TiNbGe2Si2 (C2)

This crystal was built from TiTaGe2Si2 (C2; itself made from TiSi2 by substitution) by replacing Ta by Nb.

How was it computed?
PBE: plane-wave DFT (VASP), gave the structure
PET-OMAD-S: machine-learned potential, relaxed for itself

Computing times, on virtual CPUs of a shared server
Method | k-points | One run
PBE (VASP) | 10×10×9 | 4.5 min on 2 CPUs
PET-OMAD-S | n/a | under 1 s on 1 CPU
One run is the wall time to compute the 6-atom cell from scratch, at fixed geometry with those k-points, plus any analysis of its bands, orbitals and charges, which differs between methods.

The density of states is a broadened average over interpolated bands, and can be 20% or more from the value at the Fermi level itself.

Where are the atoms?
data_TiNbGe2Si2
_symmetry_space_group_name_H-M 'C2'
_symmetry_Int_Tables_number 5
_cell_length_a 4.933
_cell_length_b 8.524
_cell_length_c 5.022
_cell_angle_alpha 90
_cell_angle_beta 119.23
_cell_angle_gamma 90
loop_
_atom_site_label
_atom_site_fract_x
_atom_site_fract_y
_atom_site_fract_z
Si1 0 0.8361 0
Si2 0 0.5915 0.5
Ti1 0 0.2513 0.5
Ge1 0 0.1626 0
Ge2 0 0.907 0.5
Nb1 0 0.5015 0

What is known of its stability?
At 0 K, PET-OMAD-S finds no imaginary vibration in a supercell of 48 atoms.

What does the calculation predict?
Method | Formation energy (eV/atom) | Volume per atom (Å³) | Bulk modulus (GPa) | Density of states at E_F (states/eV per atom)
PBE | −0.441 | 15.36 | n/a | 0.29
PET-OMAD-S | −0.563 | 14.89 | 141 | n/a

It has no band gap in PBE, and the states at the Fermi level are mainly Ti d and Nb d.